Monoclinic BiSb3O2S4 from first principles

This crystal was derived from Bi2OS2 (Cmc21) by replacing 75% of the Bi by Sb in an ordered pattern.

VASP relaxed the cell in r2SCAN, with PBE PAW potentials (O, S, Sb, Bi_d), a 520 eV cutoff, Gaussian smearing of 0.02 eV. That geometry also served for G0W0@r2SCAN (VASP).

Computing times, on virtual CPUs of a shared Intel Xeon server
Method | k-points | One run
r2SCAN (VASP) | 7×4×7 | 5.9 min on 2 CPUs
HSE06 (VASP) | 4×2×4 | 4.9 min on 16 CPUs
G0W0@r2SCAN (VASP) | 3×2×3 | 22 min on 16 CPUs
evGW0@PBEsol (VASP) | 3×2×3 | 23 min on 16 CPUs
One run is the wall time to compute the 10-atom cell from scratch, at fixed geometry with those k-points, plus any analysis of its bands, orbitals and charges, which differs between methods.

A machine-learned potential finds that this structure, once disturbed, distorts and gains at least 24 meV per atom. The G0W0@r2SCAN k-mesh misses a band edge, which was reached by a step of 0.44 eV along the r2SCAN bands. Spin-orbit coupling is left out of the properties listed below, though the crystal holds Bi and Sb. The formation energy's elemental references include the S8 molecule. Optical values are for the mean permittivity over polarisations, from direct transitions, broadened by 0.1 eV or more, and lack excitons, local fields and phonons. They have a k-mesh of their own (10×6×10), which can leave them a few per cent off. For G0W0@r2SCAN they come from the transitions of r2SCAN, all moved by the difference between the direct gaps, which can jump by a few tenths of an eV where that gap changes its k-point or its bands. The onset of absorption is not the band gap. In tests on known crystals, it was typically 23% too low in PBEsol and 8% too low in r2SCAN.

The crystal is monoclinic, Cm (No. 8), with a = 16.012 Å, b = 3.806 Å, c = 7.303 Å, β = 97.8°. Its sites are O 2a (0.9017, 0, 0.189), 2a (0.1111, 0, 0.744); S 2a (0.6959, 0, 0.042), 2a (0.3102, 0, 0.431), 2a (0.5414, 0, 0.391), 2a (0.4637, 0, 0.850); Sb 2a (0.9333, 0, 0.474), 2a (0.6602, 0, 0.680), 2a (0.3282, 0, 0.101); Bi 2a (0.0542, 0, 0.028).

At 0 K, the machine-learned potential MACE-MPA-0 finds it unstable, with imaginary vibration at the zone centre (down to 69i cm⁻¹).

Band gap (eV): r2SCAN gives 1.00, G0W0@r2SCAN gives 1.35
Formation energy (eV/atom): r2SCAN gives −0.628
Volume per atom (Å³): r2SCAN gives 22.05
Onset of strong absorption (10 per μm), in eV: r2SCAN gives 2.09, G0W0@r2SCAN gives 2.37

In r2SCAN the gap is indirect; the valence edge is mainly S p; the conduction edge is mainly Sb p and S p. The self-consistent evGW0@PBEsol in the program VASP gives a band gap of 1.27 eV.